Relaxed structures: HfZrO4

One point defect at a time was put into HfZrO4: O vacancy (site 3 of 4); Hf vacancy. The perfect cell has 24 atoms. Its lattice was held, and the atoms relaxed.

A neutral O vacancy (site 3 of 4) in HfZrO4 (P21), 24-atom cell, relaxed in PBEsol (VASP):
23
Lattice="-4.4198 -5.0318 0 -0.8494 5.0318 5.1868 -0.8494 5.0318 -5.1868" pbc="T T T"
O -4.462 2.207 -3.848
Zr -3.039 3.638 -2.804
Hf -1.304 6.429 -2.363
O -2.206 0.376 -1.774
O -3.032 5.395 -1.77
O -3.47 -2.268 -1.323
O -4.327 2.767 -1.302
O -1.662 2.768 -1.231
O -4.833 0.308 -0.903
Zr -3.081 1.387 -0.218
Zr -3.932 6.44 -0.224
Hf -4.815 -1.406 0.232
Hf -5.67 3.647 0.234
O -3.051 -0.388 0.834
O -3.952 4.679 0.848
O -4.45 2.251 1.349
O -1.793 2.262 1.277
O -2.628 7.353 1.254
O -1.279 4.712 1.708
Zr -3.042 3.645 2.375
Hf -1.304 6.439 2.82
O -1.661 2.775 3.934
O -4.873 0.34 4.341

A neutral Hf vacancy in HfZrO4 (P21), 24-atom cell, spin-polarized, relaxed in PBEsol (VASP):
23
Lattice="-4.4198 -5.0318 0 -0.8494 5.0318 5.1868 -0.8494 5.0318 -5.1868" pbc="T T T"
O -4.379 2.244 -3.843
O -1.127 4.674 -3.425
Zr -2.932 3.526 -2.797
Hf -1.205 6.446 -2.384
O -3.017 0.45 -1.96
O -3.012 5.39 -1.818
O -4.36 2.805 -1.343
O -3.346 -2.177 -1.249
O -1.778 2.839 -1.155
O -4.879 0.349 -0.746
Zr -3.895 6.434 -0.271
Zr -3.036 1.465 -0.134
Hf -4.74 -1.536 0.121
Hf -5.649 3.535 0.22
O -3.837 4.658 0.726
O -2.938 -0.37 0.815
O -2.662 7.343 1.114
O -4.277 2.345 1.278
O -1.669 2.255 1.33
O -1.23 4.419 1.739
Zr -3.112 3.686 2.398
O -1.633 2.797 3.863
O -5.104 0.439 4.7
